Relaxed structures: BaMoS3

Biaxial strain was applied to BaMoS3 in the (11-20) plane. Positive strain is tensile. Indices refer to the conventional cell of the ordered crystal (P63/mmc). The atoms and the rest of the lattice relaxed, so that the only stress is the imposed one.

BaMoS3 (P63/mmc), -1.6% biaxial strain in the (11-20) plane, spin-polarized, relaxed in PBEsol (GPAW):
{"group": "Cmcm", "cell": {"a": 6.723, "b": 11.316, "c": 5.664}, "sites": [["Ba", "4c", 0, 0.334, 0.25], ["Mo", "4a", 0, 0, 0], ["S", "4c", 0, 0.1723, 0.75], ["S", "8g", 0.2462, 0.4141, 0.75]]}

BaMoS3 (P63/mmc), -0.8% biaxial strain in the (11-20) plane, spin-polarized, relaxed in PBEsol (GPAW):
{"group": "Cmcm", "cell": {"a": 6.68, "b": 11.408, "c": 5.71}, "sites": [["Ba", "4c", 0, 0.3336, 0.25], ["Mo", "4a", 0, 0, 0], ["S", "4c", 0, 0.171, 0.75], ["S", "8g", 0.2458, 0.4146, 0.75]]}

BaMoS3 (P63/mmc), +0.8% biaxial strain in the (11-20) plane, spin-polarized, relaxed in PBEsol (GPAW):
{"group": "Cmcm", "cell": {"a": 6.604, "b": 11.592, "c": 5.802}, "sites": [["Ba", "4c", 0, 0.3332, 0.75], ["Mo", "4a", 0, 0, 0], ["S", "4c", 0, 0.1682, 0.25], ["S", "8g", 0.2455, 0.4157, 0.25]]}

BaMoS3 (P63/mmc), +1.6% biaxial strain in the (11-20) plane, spin-polarized, relaxed in PBEsol (GPAW):
{"group": "Cmcm", "cell": {"a": 6.571, "b": 11.684, "c": 5.848}, "sites": [["Ba", "4c", 0, 0.3333, 0.75], ["Mo", "4a", 0, 0, 0], ["S", "4c", 0, 0.1668, 0.25], ["S", "8g", 0.2454, 0.4163, 0.25]]}

BaMoS3 (P63/mmc), +1.6% biaxial strain in the (11-20) plane, other dimensions held, spin-polarized, relaxed in PBEsol (GPAW):
{"group": "Cmcm", "cell": {"a": 6.639, "b": 11.684, "c": 5.848}, "sites": [["Ba", "4c", 0, 0.3334, 0.75], ["Mo", "4a", 0, 0, 0], ["S", "4c", 0, 0.1668, 0.25], ["S", "8g", 0.2472, 0.4164, 0.25]]}
